Relaxed structures: Mg3FeSi2O8

In Mg3FeSi2O8, a fraction x of the Fe atoms was replaced by Co. Every composition used one cell of 28 atoms with 2 of these sites, and the atoms and the lattice relaxed.

Mg3FeSi2O8 (Pmc21), spin-polarized, relaxed in PBEsol (VASP):
{"group": "Pmc2_1", "cell": {"a": 6.025, "b": 4.759, "c": 10.224}, "sites": [["Fe", "2b", 0.5, 0.2301, 0.2209], ["Mg", "2a", 0, 0.2579, 0.7768], ["Mg", "4c", 0.2508, 0.2471, 0.4996], ["O", "2a", 0, 0.0303, 0.9466], ["O", "2a", 0, 0.4757, 0.5915], ["O", "2b", 0.5, 0.0142, 0.4127], ["O", "2b", 0.5, 0.4782, 0.0518], ["O", "4c", 0.2148, 0.0305, 0.1644], ["O", "4c", 0.2788, 0.4731, 0.8373], ["Si", "2a", 0, 0.183, 0.0931], ["Si", "2b", 0.5, 0.3273, 0.9042]]}
